Relaxed structures: TaNbN2

The outermost plane of N on both faces of a (10-10) film of TaNbN2 was replaced by C or P. The film has 16 atoms in its cell. They relaxed, at the in-plane lattice that an earlier step gave it.

A (10-10) film of TaNbN2, about 10 Å thick, relaxed in PBEsol (Quantum ESPRESSO):
16
Lattice="2.8989 0 0 0 5.8307 0 0 0 22.2113" pbc="T T F"
N 0 1.434 6.72
Ta 1.449 0.088 7.36
Nb 1.449 2.844 7.368
N 0 4.404 8.12
N 1.449 1.436 9.009
Nb 0 2.934 9.818
Ta 0 5.819 9.836
N 1.449 4.393 10.712
N 0 1.438 11.499
Ta 1.449 0.012 12.375
Nb 1.449 2.896 12.393
N 0 4.395 13.202
N 1.449 1.427 14.091
Nb 0 2.986 14.843
Ta 0 5.743 14.851
N 1.449 4.397 15.491

A (10-10) film of TaNbN2, about 10 Å thick, with C for the outermost N, relaxed in PBEsol (Quantum ESPRESSO):
16
Lattice="2.8989 0 0 0 5.8307 0 0 0 21.7682" pbc="T T F"
C 0 1.443 6.458
Ta 1.449 0.073 7.098
Nb 1.449 2.826 7.103
N 0 4.398 7.928
N 1.449 1.433 8.778
Nb 0 2.934 9.602
Ta 0 5.821 9.607
N 1.449 4.396 10.489
N 0 1.435 11.279
Ta 1.449 0.01 12.161
Nb 1.449 2.897 12.166
N 0 4.398 12.99
N 1.449 1.433 13.84
Nb 0 3.004 14.665
Ta 0 5.758 14.67
C 1.449 4.387 15.31

A (10-10) film of TaNbN2, about 10 Å thick, with P for the outermost N, relaxed in PBEsol (Quantum ESPRESSO):
16
Lattice="2.8989 0 0 0 5.8307 0 0 0 21.7682" pbc="T T F"
P 0 1.444 5.652
Ta 1.449 0.003 7.184
Nb 1.449 2.919 7.188
N 0 4.392 7.876
N 1.449 1.449 8.731
Nb 0 2.929 9.601
Ta 0 5.83 9.591
N 1.449 4.408 10.488
N 0 1.423 11.28
Ta 1.449 0.001 12.177
Nb 1.449 2.901 12.167
N 0 4.382 13.037
N 1.449 1.439 13.893
Nb 0 2.912 14.58
Ta 0 5.828 14.584
P 1.449 4.387 16.116
